Relaxed structures: HfZr2TaSe8

One point defect at a time was put into HfZr2TaSe8: Se vacancy (next to 2 Hf and 1 Zr); Zr vacancy (site 1 of 2). The perfect cell has 24 atoms. Its lattice was held, and the atoms relaxed.

A neutral Se vacancy (next to 2 Hf and 1 Zr) in HfZr2TaSe8 (P2/m), 24-atom cell, relaxed in r2SCAN+D3(BJ) (VASP):
23
Lattice="0 -7.3792 0 6.4063 -3.6896 -0.0026 -0.0173 3.6896 12.3923" pbc="T T T"
Zr 0.033 -7.379 0.052
Se 5.278 -9.218 1.596
Se 5.278 -5.541 1.596
Se 2.177 -3.69 1.575
Se 4.322 -7.379 4.606
Se 1.005 -5.544 4.625
Se 4.33 -3.69 4.616
Se 1.005 -1.835 4.625
Zr 3.193 -5.534 6.205
Ta -0.009 -3.69 6.18
Ta 6.393 -3.69 6.204
Zr 3.193 -1.845 6.205
Se 5.392 -5.54 7.766
Se 2.047 -3.69 7.785
Se 5.392 -1.839 7.766
Se 2.052 0 7.799
Se 4.243 -3.69 10.792
Se 1.058 -1.856 10.809
Se 4.269 0 10.785
Se 1.058 1.856 10.809
Hf 3.195 -5.545 12.334
Hf 3.195 -1.835 12.334
Zr -0.005 0 12.378

A neutral Se vacancy (next to 2 Hf and 1 Zr) in HfZr2TaSe8 (P2/m), 24-atom cell, relaxed in rev-vdW-DF2 (VASP):
23
Lattice="0 -7.3468 0 6.3756 -3.6734 -0.0012 -0.0144 3.6734 12.3326" pbc="T T T"
Zr 0.007 0 0.029
Se 5.258 -9.181 1.624
Se 5.258 -5.513 1.624
Se 2.162 -3.673 1.604
Se 4.298 -7.347 4.554
Se 1.004 -5.521 4.573
Se 4.307 -3.673 4.565
Se 1.004 -1.826 4.573
Zr 3.179 -5.509 6.181
Ta -0.005 -3.673 6.153
Ta 6.363 -3.673 6.182
Zr 3.179 -1.838 6.181
Se 5.366 -5.516 7.773
Se 2.043 -3.673 7.788
Se 5.366 -1.83 7.773
Se 2.049 0 7.803
Se 4.221 -3.673 10.701
Se 1.06 -1.853 10.716
Se 4.251 0 10.699
Se 1.06 1.853 10.716
Hf 3.187 -5.529 12.277
Hf 3.187 -1.818 12.277
Zr -0.003 0 12.326

A neutral Se vacancy (next to 2 Hf and 1 Zr) in HfZr2TaSe8 (P2/m), 24-atom cell, relaxed in optB88-vdW (CP2K):
23
Lattice="0 -7.4202 0 6.438 -3.7101 -0.0005 -0.0132 3.7101 12.5153" pbc="T T T"
Zr 0.012 0 0.041
Se 5.305 -9.269 1.618
Se 5.305 -5.571 1.618
Se 2.182 -3.71 1.597
Se 4.344 -7.42 4.65
Se 1.016 -5.575 4.666
Se 4.352 -3.71 4.66
Se 1.016 -1.845 4.666
Ta -0.004 -3.71 6.242
Zr 3.212 -5.564 6.267
Ta 6.428 -3.71 6.268
Zr 3.212 -1.856 6.267
Se 5.419 -5.57 7.851
Se 2.065 -3.71 7.866
Se 5.419 -1.85 7.851
Se 2.07 0 7.88
Se 4.264 -3.71 10.898
Se 1.072 -1.87 10.913
Se 4.292 0 10.891
Se 1.072 1.87 10.913
Hf 3.217 -5.583 12.459
Hf 3.217 -1.837 12.459
Zr 0 0 12.509

A neutral Zr vacancy (site 1 of 2) in HfZr2TaSe8 (P2/m), 24-atom cell, relaxed in r2SCAN+D3(BJ) (VASP):
{"group": "C2/m", "cell": {"a": 12.813, "b": 7.379, "c": 13.94, "beta": 117.26}, "sites": [["Hf", "4e", 0.25, 0.25, 0], ["Se", "4i", 0.103, 0.5, 0.8699], ["Se", "4i", 0.117, 0, 0.8662], ["Se", "4i", 0.1532, 0, 0.6285], ["Se", "4i", 0.1534, 0.5, 0.6282], ["Se", "8j", 0.1085, 0.2497, 0.373], ["Se", "8j", 0.1431, 0.2405, 0.1214], ["Ta", "4i", 0.2487, 0.5, 0.4985], ["Zr", "2b", 0, 0.5, 0], ["Zr", "4h", 0, 0.2499, 0.5]]}

A neutral Zr vacancy (site 1 of 2) in HfZr2TaSe8 (P2/m), 24-atom cell, relaxed in rev-vdW-DF2 (VASP):
{"group": "C2/m", "cell": {"a": 12.751, "b": 7.347, "c": 13.875, "beta": 117.28}, "sites": [["Hf", "4e", 0.25, 0.25, 0], ["Se", "4i", 0.1014, 0.5, 0.8673], ["Se", "4i", 0.106, 0, 0.8704], ["Se", "4i", 0.1543, 0.5, 0.6311], ["Se", "4i", 0.155, 0, 0.6322], ["Se", "8j", 0.1067, 0.2496, 0.37], ["Se", "8j", 0.1478, 0.2471, 0.1278], ["Ta", "4i", 0.2497, 0.5, 0.499], ["Zr", "2b", 0, 0.5, 0], ["Zr", "4h", 0, 0.2498, 0.5]]}

A neutral Zr vacancy (site 1 of 2) in HfZr2TaSe8 (P2/m), 24-atom cell, relaxed in optB88-vdW (CP2K):
{"group": "C2/m", "cell": {"a": 12.876, "b": 7.42, "c": 14.068, "beta": 117.17}, "sites": [["Hf", "4e", 0.25, 0.25, 0], ["Se", "4i", 0.1027, 0.5, 0.8699], ["Se", "4i", 0.1145, 0, 0.8677], ["Se", "4i", 0.1532, 0.5, 0.6285], ["Se", "4i", 0.1532, 0, 0.6291], ["Se", "8j", 0.108, 0.2496, 0.3727], ["Se", "8j", 0.1433, 0.2409, 0.1219], ["Ta", "4i", 0.2488, 0.5, 0.4985], ["Zr", "2b", 0, 0.5, 0], ["Zr", "4h", 0, 0.2499, 0.5]]}
